Relaxed structures: HfSi2

In HfSi2, every Hf atom was replaced by Sc, Nb or Ta. Each began in the structure of HfSi2, and the atoms and the lattice relaxed within its symmetry.

HfSi2 (Cmcm), relaxed in SG4 (VASP):
{"group": "Cmcm", "cell": {"a": 3.653, "b": 14.318, "c": 3.635}, "sites": [["Hf", "4c", 0, 0.1045, 0.75], ["Si", "4c", 0, 0.2502, 0.25], ["Si", "4c", 0, 0.4447, 0.75]]}

ScSi2 (Cmcm), relaxed in SG4 (VASP):
{"group": "Cmcm", "cell": {"a": 3.743, "b": 14.164, "c": 3.647}, "sites": [["Sc", "4c", 0, 0.1009, 0.75], ["Si", "4c", 0, 0.2506, 0.25], ["Si", "4c", 0, 0.4447, 0.75]]}

NbSi2 (Cmcm), relaxed in SG4 (VASP):
{"group": "Cmcm", "cell": {"a": 3.528, "b": 14.004, "c": 3.562}, "sites": [["Nb", "4c", 0, 0.1088, 0.75], ["Si", "4c", 0, 0.2493, 0.25], ["Si", "4c", 0, 0.4417, 0.75]]}

NbSi2 (Cmcm), relaxed in r2SCAN+SOC (our DFT code):
{"group": "Cmcm", "cell": {"a": 3.542, "b": 14.259, "c": 3.568}, "sites": [["Nb", "4c", 0, 0.1106, 0.25], ["Si", "4c", 0, 0.2494, 0.75], ["Si", "4c", 0, 0.4434, 0.25]]}

TaSi2 (Cmcm), relaxed in SG4 (VASP):
{"group": "Cmcm", "cell": {"a": 3.542, "b": 13.959, "c": 3.566}, "sites": [["Si", "4c", 0, 0.2496, 0.75], ["Si", "4c", 0, 0.4413, 0.25], ["Ta", "4c", 0, 0.109, 0.25]]}

TaSi2 (Cmcm), held on the lattice of HfSi2, relaxed in r2SCAN (our DFT code):
{"group": "Cmcm", "cell": {"a": 3.656, "b": 14.588, "c": 3.642}, "sites": [["Si", "4c", 0, 0.25, 0.25], ["Si", "4c", 0, 0.4428, 0.75], ["Ta", "4c", 0, 0.1134, 0.75]]}

TaSi2 (Cmcm), held on the lattice of HfSi2, relaxed in PBEsol (our DFT code):
{"group": "Cmcm", "cell": {"a": 3.65, "b": 14.345, "c": 3.636}, "sites": [["Si", "4c", 0, 0.25, 0.25], ["Si", "4c", 0, 0.4415, 0.75], ["Ta", "4c", 0, 0.1114, 0.75]]}

TaSi2 (Cmcm), held on the lattice of HfSi2, relaxed in SG4 (VASP):
{"group": "Cmcm", "cell": {"a": 3.654, "b": 14.312, "c": 3.635}, "sites": [["Si", "4c", 0, 0.2501, 0.75], ["Si", "4c", 0, 0.4414, 0.25], ["Ta", "4c", 0, 0.1109, 0.25]]}

TaSi2 (Cmcm), held on the lattice of HfSi2, relaxed in r2SCAN+SOC (our DFT code):
{"group": "Cmcm", "cell": {"a": 3.654, "b": 14.575, "c": 3.641}, "sites": [["Si", "4c", 0, 0.25, 0.25], ["Si", "4c", 0, 0.4428, 0.75], ["Ta", "4c", 0, 0.1134, 0.75]]}

TaSi2 (Cmcm), held on the lattice of HfSi2, relaxed in HSE06 (our DFT code):
{"group": "Cmcm", "cell": {"a": 3.654, "b": 14.608, "c": 3.644}, "sites": [["Si", "4c", 0, 0.2499, 0.25], ["Si", "4c", 0, 0.4417, 0.75], ["Ta", "4c", 0, 0.1137, 0.75]]}

TaSi2 (Cmcm), held on the lattice of HfSi2, relaxed in LDA (SIESTA):
{"group": "Cmcm", "cell": {"a": 3.629, "b": 14.214, "c": 3.615}, "sites": [["Si", "4c", 0, 0.25, 0.25], ["Si", "4c", 0, 0.4413, 0.75], ["Ta", "4c", 0, 0.1114, 0.75]]}
